Tetragonal La10CuAu from first principles

La10CuAu was built from La5Au (P4/mmm) by replacing 50% of the Au by Cu in an ordered pattern.

How was it computed?
The DFT code relaxed the cell in r2SCAN, with the DFT code's soft PAW datasets, plane waves to 500 eV, Gaussian smearing of 0.1 eV. A copy was also relaxed with the hybrid HSE06 and PBEsol.

Computing times, on virtual CPUs of a shared AMD EPYC server
Method | k-points | One run
r2SCAN | 6×6×6 | 2.7 min on 1 CPU
PBEsol | 6×6×6 | 1.8 min on 1 CPU
r2SCAN+rVV10+SOC | 6×6×6 | 92 s on 6 CPUs
HSE06 | 6×6×6 | 77 s on 16 CPUs
One run is the wall time to compute the 12-atom cell from scratch, at fixed geometry with those k-points, plus any analysis of its bands, orbitals and charges, which differs between methods.

HSE06 tends to make a metal's bands too wide and its moments too large, so a GGA is often nearer to measurement. The density of states is a broadened average over interpolated bands, and can be 20% or more from the value at the Fermi level itself.

Where are the atoms?
The crystal is tetragonal (I4/mmm). Its primitive cell in extended XYZ format, in Å:
12
Lattice="-3.762 3.762 0 -3.762 -3.762 0 3.762 0 13.9409" pbc="T T T"
La 0 0 0
La -3.762 0 0
La 0 0 5.187
La -3.762 0 5.187
La 0 0 8.754
La -3.762 0 8.754
La -1.881 -1.881 2.661
La -1.881 1.881 2.54
La -1.881 -1.881 11.28
La -1.881 1.881 11.401
Cu -1.881 -1.881 6.97
Au -1.881 1.881 6.97

What does the calculation predict?
Formation energy (eV/atom): r2SCAN gives −0.149, HSE06 gives −0.141, PBEsol gives −0.134
Volume per atom (Å³): r2SCAN gives 32.88, HSE06 gives 34.48, PBEsol gives 30.46
Bulk modulus (GPa): PBEsol gives 32
Density of states within 0.4 eV of E_F (states/eV per atom): r2SCAN gives 1.36, HSE06 gives 1.23, PBEsol gives 1.35
Shear modulus (GPa): PBEsol gives 19

It has no band gap in r2SCAN, and the states at the Fermi level are mainly La d. It has none in HSE06 either.

What is known of its stability?
At 0 K, r2SCAN finds no imaginary vibration at the zone centre, though the machine-learned potential SevenNet-l3i5 finds it unstable, with imaginary vibration at the zone centre (down to 53i cm⁻¹). Its r2SCAN energy of mixing from La5Au and La5Cu in the P4/mmm structure is +3 meV/atom.